Cu2InGaTe2Se2 (Fmm2)

This crystal was derived from Cu2InGaS4 (I-42m) by replacing 50% of the S by Se in an ordered pattern, then replacing S by Te.

Method
Our DFT code relaxed the cell in r2SCAN, with our DFT code's soft PAW datasets, plane waves to 500 eV, Gaussian smearing of 0.1 eV. A copy was also relaxed with the hybrid HSE06 (our DFT code) and PBEsol (our DFT code).

Computing times, on virtual CPUs of a shared Intel Xeon server
Method | k-points | One run
r2SCAN (our DFT code) | 7×7×7 | 3.3 min on 2 CPUs
PBEsol (our DFT code) | 7×7×7 | 4.3 min on 1 CPU
MS1 (VASP) | 7×7×7 | not given
r2SCAN+rVV10 (our DFT code) | 7×7×7 | 1.9 min on 2 CPUs
B3LYP (VASP) | 3×3×3 | not given
HSE06 (our DFT code) | 7×7×7 | 3.7 min on 16 CPUs
One run is the wall time to compute the 8-atom cell from scratch, at fixed geometry with those k-points, plus any analysis of its bands, orbitals and charges, which differs between methods. Semilocal runs correct the energies, forces and stresses of B3LYP (VASP) for a coarse k-mesh, and a single run's time leaves them out.

Spin-orbit coupling is left out of the properties listed below, though the crystal holds Te. A review of the runs doubts the band gap from r2SCAN (our DFT code) and r2SCAN+rVV10 (our DFT code), as a threshold in the analysis may have set a very small gap to zero, or decided whether a gap counts as direct.

Properties
Property | Method and value
Band gap (eV) | r2SCAN gives 0.00, HSE06 gives 0.57, PBEsol gives 0.00
Formation energy (eV/atom) | r2SCAN gives −0.435, HSE06 gives −0.496, PBEsol gives −0.306
Volume per atom (Å³) | r2SCAN gives 25.90, HSE06 gives 26.18, PBEsol gives 25.37
Harmonic-mean hole mass (m_e) | HSE06 gives 0.20
Highest TO phonon at Γ (cm⁻¹) | r2SCAN gives 230, PBEsol gives 229

It has no band gap in r2SCAN. The hybrid B3LYP in the program VASP disagrees on the band gap, giving 0.83 eV.

Stability
At 0 K, r2SCAN finds no imaginary vibration at the zone centre.

Structure
{"space_group": "Fmm2 (No. 42)", "abc_angstrom": [8.341, 8.448, 11.763], "angles": [90, 90, 90], "sites": [["Te", "8c", 0, 0.2373, 0.3652], ["Se", "8d", 0.2639, 0, 0.1362], ["Cu", "8b", 0.25, 0.25, 0.2396], ["Ga", "4a", 0, 0, 0.5092], ["In", "4a", 0, 0, 0.0088]]}

In has 2 Se at 2.66 and 2 Te at 2.79 Å; Ga has 2 Se at 2.47 and 2 Te at 2.62 Å; Cu has 2 Se at 2.44 and 2 Te at 2.56 Å.